Relaxed structures: LaNd2SnO

Biaxial strain was applied to LaNd2SnO in the (001) plane. Positive strain is tensile. The atoms and the rest of the lattice relaxed, so that the only stress is the imposed one.

LaNd2SnO (P4/mmm), spin-polarized, relaxed in r2SCAN (VASP):
{"group": "P4/mmm", "cell": {"a": 4.958, "c": 5.097}, "sites": [["La", "1c", 0.5, 0.5, 0], ["Nd", "2e", 0, 0.5, 0.5], ["O", "1d", 0.5, 0.5, 0.5], ["Sn", "1a", 0, 0, 0]]}

LaNd2SnO (P4/mmm), spin-polarized, relaxed in HSE06 (our DFT code):
{"group": "P4/mmm", "cell": {"a": 4.931, "c": 5.085}, "sites": [["La", "1c", 0.5, 0.5, 0], ["Nd", "2e", 0, 0.5, 0.5], ["O", "1d", 0.5, 0.5, 0.5], ["Sn", "1a", 0, 0, 0]]}

LaNd2SnO (P4/mmm), -2% biaxial strain in the (001) plane, spin-polarized, relaxed in PBEsol (VASP):
{"group": "P4/mmm", "cell": {"a": 4.762, "c": 5.049}, "sites": [["La", "1c", 0.5, 0.5, 0], ["Nd", "2e", 0, 0.5, 0.5], ["O", "1d", 0.5, 0.5, 0.5], ["Sn", "1a", 0, 0, 0]]}

LaNd2SnO (P4/mmm), -2% biaxial strain in the (001) plane, spin-polarized, relaxed in HSE06 (our DFT code):
{"group": "P4/mmm", "cell": {"a": 4.833, "c": 5.179}, "sites": [["La", "1c", 0.5, 0.5, 0], ["Nd", "2e", 0, 0.5, 0.5], ["O", "1d", 0.5, 0.5, 0.5], ["Sn", "1a", 0, 0, 0]]}

LaNd2SnO (P4/mmm), -1% biaxial strain in the (001) plane, spin-polarized, relaxed in PBEsol (VASP):
{"group": "P4/mmm", "cell": {"a": 4.811, "c": 5.022}, "sites": [["La", "1c", 0.5, 0.5, 0], ["Nd", "2e", 0, 0.5, 0.5], ["O", "1d", 0.5, 0.5, 0.5], ["Sn", "1a", 0, 0, 0]]}

LaNd2SnO (P4/mmm), -1% biaxial strain in the (001) plane, spin-polarized, relaxed in HSE06 (our DFT code):
{"group": "P4/mmm", "cell": {"a": 4.882, "c": 5.131}, "sites": [["La", "1c", 0.5, 0.5, 0], ["Nd", "2e", 0, 0.5, 0.5], ["O", "1d", 0.5, 0.5, 0.5], ["Sn", "1a", 0, 0, 0]]}

LaNd2SnO (P4/mmm), +1% biaxial strain in the (001) plane, spin-polarized, relaxed in PBEsol (VASP):
{"group": "P4/mmm", "cell": {"a": 4.908, "c": 4.962}, "sites": [["La", "1c", 0.5, 0.5, 0], ["Nd", "2e", 0, 0.5, 0.5], ["O", "1d", 0.5, 0.5, 0.5], ["Sn", "1a", 0, 0, 0]]}

LaNd2SnO (P4/mmm), +1% biaxial strain in the (001) plane, spin-polarized, relaxed in HSE06 (our DFT code):
{"group": "P4/mmm", "cell": {"a": 4.981, "c": 5.042}, "sites": [["La", "1c", 0.5, 0.5, 0], ["Nd", "2e", 0, 0.5, 0.5], ["O", "1d", 0.5, 0.5, 0.5], ["Sn", "1a", 0, 0, 0]]}

LaNd2SnO (P4/mmm), +2% biaxial strain in the (001) plane, spin-polarized, relaxed in PBEsol (VASP):
{"group": "P4/mmm", "cell": {"a": 4.956, "c": 4.936}, "sites": [["La", "1c", 0.5, 0.5, 0], ["Nd", "2e", 0, 0.5, 0.5], ["O", "1d", 0.5, 0.5, 0.5], ["Sn", "1a", 0, 0, 0]]}

LaNd2SnO (P4/mmm), +2% biaxial strain in the (001) plane, spin-polarized, relaxed in r2SCAN (VASP):
{"group": "P4/mmm", "cell": {"a": 5.085, "c": 4.986}, "sites": [["La", "1c", 0.5, 0.5, 0], ["Nd", "2e", 0, 0.5, 0.5], ["O", "1d", 0.5, 0.5, 0.5], ["Sn", "1a", 0, 0, 0]]}

LaNd2SnO (P4/mmm), +2% biaxial strain in the (001) plane, spin-polarized, relaxed in HSE06 (our DFT code):
{"group": "P4/mmm", "cell": {"a": 5.03, "c": 5.014}, "sites": [["La", "1c", 0.5, 0.5, 0], ["Nd", "2e", 0, 0.5, 0.5], ["O", "1d", 0.5, 0.5, 0.5], ["Sn", "1a", 0, 0, 0]]}

LaNd2SnO (P4/mmm), +2% biaxial strain in the (001) plane, other dimensions held, spin-polarized, relaxed in PBEsol (VASP):
{"group": "P4/mmm", "cell": {"a": 4.956, "c": 4.989}, "sites": [["La", "1c", 0.5, 0.5, 0], ["Nd", "2e", 0, 0.5, 0.5], ["O", "1d", 0.5, 0.5, 0.5], ["Sn", "1a", 0, 0, 0]]}

LaNd2SnO (P4/mmm), +2% biaxial strain in the (001) plane, other dimensions held, spin-polarized, relaxed in HSE06 (our DFT code):
{"group": "P4/mmm", "cell": {"a": 5.03, "c": 5.084}, "sites": [["La", "1c", 0.5, 0.5, 0], ["Nd", "2e", 0, 0.5, 0.5], ["O", "1d", 0.5, 0.5, 0.5], ["Sn", "1a", 0, 0, 0]]}
